Trigonal AuCu2Br3 from first principles

This crystal was derived from AuCu2Cl3 (P3m1; itself made from CuCl by substitution) by replacing Cl by Br.

We optimised the atoms and lattice with plane-wave PBEsol in VASP, keeping the symmetry. For comparison we relaxed it with the machine-learned potential PET-OMAD-S.

Computing times, on virtual CPUs of a shared server
Method | k-points | One run
PBEsol (VASP) | 7×7×1 | 3.1 min on 1 CPU
PET-OMAD-S | n/a | under 1 s on 1 CPU
One run is the wall time to compute the 12-atom cell from scratch, at fixed geometry with those k-points, plus any analysis of its bands, orbitals and charges, which differs between methods.

A machine-learned potential finds that this structure, once disturbed, distorts and gains at least 61 meV per atom. The formation energy's elemental references include the Br2 molecule.

The crystal is trigonal (P3m1). Its primitive cell in extended XYZ format, in Å:
12
Lattice="3.9546 0 0 -1.9773 3.4248 0 0 0 20.858" pbc="T T T"
Br 1.977 1.142 3.696
Br 0 2.283 20.595
Br 1.977 1.142 10.88
Br 0 2.283 6.921
Br 1.977 1.142 17.354
Br 0 2.283 14.108
Cu 1.977 1.142 6.06
Cu 1.977 1.142 13.248
Cu 1.977 1.142 19.751
Cu 0 2.283 16.502
Au 0 2.283 2.249
Au 0 2.283 9.426

Cu has 4 Br at 2.36 to 2.44 Å; Au has 4 Br at 2.51 to 2.71 Å.

Method | Formation energy (eV/atom) | Volume per atom (Å³)
PBEsol | −0.180 | 23.54
PET-OMAD-S | −0.150 | 23.48

It has no band gap in PBEsol. Local-orbital LDA in the program SIESTA disagrees on the formation energy, giving −0.325 eV/atom.

At 0 K, PET-OMAD-S finds a vibration that is very soft or unstable.